Relaxed structures: LiZrPtGa

In LiZrPtGa, every Zr atom was replaced by Ti or Hf. Each began in the structure of LiZrPtGa, and the atoms and the lattice relaxed within its symmetry.

LiZrPtGa (F-43m), relaxed in HSE06 (VASP):
{"group": "F-43m", "cell": {"a": 6.299}, "sites": [["Ga", "4d", 0.25, 0.25, 0.75], ["Li", "4a", 0, 0, 0], ["Pt", "4b", 0, 0, 0.5], ["Zr", "4c", 0.25, 0.25, 0.25]]}

LiZrPtGa (F-43m), relaxed in PBEsol (VASP):
{"group": "F-43m", "cell": {"a": 6.271}, "sites": [["Ga", "4d", 0.25, 0.25, 0.75], ["Li", "4a", 0, 0, 0], ["Pt", "4b", 0, 0, 0.5], ["Zr", "4c", 0.25, 0.25, 0.25]]}

LiZrPtGa (F-43m), relaxed in LDA (Quantum ESPRESSO):
{"group": "F-43m", "cell": {"a": 6.216}, "sites": [["Ga", "4d", 0.25, 0.25, 0.75], ["Li", "4a", 0, 0, 0], ["Pt", "4b", 0, 0, 0.5], ["Zr", "4c", 0.25, 0.25, 0.25]]}

LiZrPtGa (F-43m), relaxed in rSCAN (VASP):
{"group": "F-43m", "cell": {"a": 6.306}, "sites": [["Ga", "4d", 0.25, 0.25, 0.75], ["Li", "4a", 0, 0, 0], ["Pt", "4b", 0, 0, 0.5], ["Zr", "4c", 0.25, 0.25, 0.25]]}

LiTiPtGa (F-43m), relaxed in HSE06 (VASP):
{"group": "F-43m", "cell": {"a": 6.082}, "sites": [["Ga", "4d", 0.25, 0.25, 0.75], ["Li", "4a", 0, 0, 0], ["Pt", "4b", 0, 0, 0.5], ["Ti", "4c", 0.25, 0.25, 0.25]]}

LiTiPtGa (F-43m), relaxed in PBEsol (VASP):
{"group": "F-43m", "cell": {"a": 6.064}, "sites": [["Ga", "4d", 0.25, 0.25, 0.75], ["Li", "4a", 0, 0, 0], ["Pt", "4b", 0, 0, 0.5], ["Ti", "4c", 0.25, 0.25, 0.25]]}

LiTiPtGa (F-43m), relaxed in LDA (Quantum ESPRESSO):
{"group": "F-43m", "cell": {"a": 6.005}, "sites": [["Ga", "4d", 0.25, 0.25, 0.75], ["Li", "4a", 0, 0, 0], ["Pt", "4b", 0, 0, 0.5], ["Ti", "4c", 0.25, 0.25, 0.25]]}

LiHfPtGa (F-43m), relaxed in HSE06 (VASP):
{"group": "F-43m", "cell": {"a": 6.259}, "sites": [["Ga", "4d", 0.25, 0.25, 0.75], ["Hf", "4c", 0.25, 0.25, 0.25], ["Li", "4a", 0, 0, 0], ["Pt", "4b", 0, 0, 0.5]]}

LiHfPtGa (F-43m), relaxed in PBEsol (VASP):
{"group": "F-43m", "cell": {"a": 6.233}, "sites": [["Ga", "4d", 0.25, 0.25, 0.75], ["Hf", "4c", 0.25, 0.25, 0.25], ["Li", "4a", 0, 0, 0], ["Pt", "4b", 0, 0, 0.5]]}

LiHfPtGa (F-43m), relaxed in LDA (Quantum ESPRESSO):
{"group": "F-43m", "cell": {"a": 6.192}, "sites": [["Ga", "4d", 0.25, 0.25, 0.75], ["Hf", "4c", 0.25, 0.25, 0.25], ["Li", "4a", 0, 0, 0], ["Pt", "4b", 0, 0, 0.5]]}

LiHfPtGa (F-43m), relaxed in rSCAN (VASP):
{"group": "F-43m", "cell": {"a": 6.261}, "sites": [["Ga", "4d", 0.25, 0.25, 0.75], ["Hf", "4c", 0.25, 0.25, 0.25], ["Li", "4a", 0, 0, 0], ["Pt", "4b", 0, 0, 0.5]]}

LiTiPtGa (F-43m), held on the lattice of LiZrPtGa, relaxed in HSE06 (VASP):
{"group": "F-43m", "cell": {"a": 6.299}, "sites": [["Ga", "4d", 0.25, 0.25, 0.75], ["Li", "4a", 0, 0, 0], ["Pt", "4b", 0, 0, 0.5], ["Ti", "4c", 0.25, 0.25, 0.25]]}

LiTiPtGa (F-43m), held on the lattice of LiZrPtGa, relaxed in PBEsol (VASP):
{"group": "F-43m", "cell": {"a": 6.271}, "sites": [["Ga", "4d", 0.25, 0.25, 0.75], ["Li", "4a", 0, 0, 0], ["Pt", "4b", 0, 0, 0.5], ["Ti", "4c", 0.25, 0.25, 0.25]]}

LiTiPtGa (F-43m), held on the lattice of LiZrPtGa, relaxed in r2SCAN (VASP):
{"group": "F-43m", "cell": {"a": 6.308}, "sites": [["Ga", "4d", 0.25, 0.25, 0.75], ["Li", "4a", 0, 0, 0], ["Pt", "4b", 0, 0, 0.5], ["Ti", "4c", 0.25, 0.25, 0.25]]}

LiTiPtGa (F-43m), held on the lattice of LiZrPtGa, relaxed in LDA (Quantum ESPRESSO):
{"group": "F-43m", "cell": {"a": 6.216}, "sites": [["Ga", "4d", 0.25, 0.25, 0.75], ["Li", "4a", 0, 0, 0], ["Pt", "4b", 0, 0, 0.5], ["Ti", "4c", 0.25, 0.25, 0.25]]}
